Crystal record: Mg2Y3Lu (P4/mmm)

Mg2Y3Lu was built from Mg2Y3Sc (P4/mmm) by replacing Sc by Lu.

r2SCAN: meta-GGA DFT (our DFT code), gave the structure
HSE06: hybrid DFT (our DFT code), relaxed for itself
PBEsol: plane-wave DFT (our DFT code), relaxed for itself
MACE-MPA-0: machine-learned potential, relaxed for itself

Computing times, on virtual CPUs of a shared Intel Xeon server
Method | k-points | One run
r2SCAN (our DFT code) | 10×10×3 | 1.9 min on 1 CPU
PBEsol (our DFT code) | 10×10×3 | 63 s on 1 CPU
r2SCAN+rVV10 (VASP) | 10×10×3 | not given
rMS-RPBEl (VASP) | 10×10×3 | not given
HSE06 (our DFT code) | 8×8×3 | 95 s on 4 CPUs
MACE-MPA-0 | n/a | under 1 s on 1 CPU
One run is the wall time to compute the 6-atom cell from scratch, at fixed geometry with those k-points, plus any analysis of its bands, orbitals and charges, which differs between methods.

HSE06 tends to make a metal's bands too wide and its moments too large, so a GGA is often nearer to measurement. The density of states is a broadened average over interpolated bands, and can be 20% or more from the value at the Fermi level itself.

The crystal is tetragonal, P4/mmm (No. 123), with a = 3.707 Å, c = 12.684 Å. Its sites are Mg 2h (1/2, 1/2, 0.1568); Lu 1d (1/2, 1/2, 1/2); Y 1a (0, 0, 0), 2g (0, 0, 0.3155).

At 0 K, r2SCAN finds no imaginary vibration at the zone centre, though MACE-MPA-0 finds a vibration that is very soft or unstable.

Property | r2SCAN | HSE06 | PBEsol | MACE-MPA-0
Formation energy (eV/atom) | −0.060 | −0.075 | −0.042 | −0.048
Volume per atom (Å³) | 29.05 | 29.42 | 27.54 | 28.88
Bulk modulus (GPa) | n/a | n/a | 43 | 36
Density of states at E_F (states/eV per atom) | 1.25 | 0.89 | 1.34 | n/a
Shear modulus (GPa) | n/a | n/a | 21 | 20
Debye temperature from elasticity (K) | n/a | n/a | 228 | 222
Highest phonon at Γ (cm⁻¹) | 225 | 220 | 225 | 205

It has no band gap in r2SCAN, and the states at the Fermi level are mainly Y d and Lu d. It has none in HSE06 either.